Computed properties of HgMg3S3Se (P3m1)

This crystal was modelled from HgZn3S3Se (P3m1; itself made from ZnS by substitution) by replacing Zn by Mg.

Method
Structure relaxed by PBEsol in the program Quantum ESPRESSO. Also run on that structure: G0W0@PBE (VASP) and PBEsol+SOC (VASP). Relaxed separately: the machine-learned potential PET-OMat-S.

Computing times, on virtual CPUs of a shared server
Method | k-points | One run
PBEsol (Quantum ESPRESSO) | 7×7×2 | not given
PBEsol+SOC (VASP) | 7×7×2 | not given
GLLB-SC (GPAW) | 7×7×2 | 77 s on 2 CPUs
HSE06@PBE (GPAW) | 4×4×1 | 70 s on 2 CPUs
G0W0@PBE (VASP) | 3×3×1 | not given
PET-OMat-S | n/a | under 1 s on 1 CPU
One run is the wall time to compute the 8-atom cell from scratch, at fixed geometry with those k-points, plus any analysis of its bands, orbitals and charges, which differs between methods.

The G0W0@PBE gap is rough, as its k-mesh is coarse. The formation energy's elemental references include the S8 molecule.

Structure
The crystal is trigonal (P3m1). Its primitive cell in extended XYZ format, in Å:
8
Lattice="3.5565 0 2.0533 -3.5565 0 2.0533 0 -13.2124 0" pbc="T T T"
S 1.185 -10.674 2.053
S 0 -7.512 0
S 1.185 -4.068 2.053
Mg 1.185 -13.119 2.053
Mg 0 -9.971 0
Mg 0 -3.387 0
Se 0 -0.809 0
Hg 1.185 -6.614 2.053

Hg has 4 S at 2.54 to 2.55 Å.

Properties
Property | Method and value
Band gap (eV) | PBEsol gives 1.18, G0W0@PBE gives 2.15, PBEsol+SOC gives 1.18
Formation energy (eV/atom) | PBEsol gives −1.053, PET-OMat-S gives −1.048
Volume per atom (Å³) | PBEsol gives 24.12, PET-OMat-S gives 24.97
Bulk modulus (GPa) | PET-OMat-S gives 51
Harmonic-mean electron mass (m_e) | PBEsol gives 0.170, PBEsol+SOC gives 0.172
Harmonic-mean hole mass (m_e) | PBEsol gives 0.40, PBEsol+SOC gives 0.71

In PBEsol the gap is direct; the valence edge is mainly S p; the conduction edge is mainly Hg s and S s.

Stability
At 0 K, PET-OMat-S finds no imaginary vibration in a supercell of 32 atoms.